Relaxed structures: InGa3P3Sb

In InGa3P3Sb, every P atom was replaced by N or As. Each began in the structure of InGa3P3Sb, and the atoms and the lattice relaxed within its symmetry.

InGa3As3Sb (Pmm2), held on the lattice of InGa3P3Sb, relaxed in PBE (VASP):
{"group": "Pmm2", "cell": {"a": 4.063, "b": 8.25, "c": 5.768}, "sites": [["As", "1c", 0.5, 0, 0.7574], ["As", "2g", 0, 0.2284, 0.2575], ["Ga", "1a", 0, 0, 0.9921], ["Ga", "2h", 0.5, 0.2285, 0.4929], ["In", "1b", 0, 0.5, 0.0317], ["Sb", "1d", 0.5, 0.5, 0.7182]]}
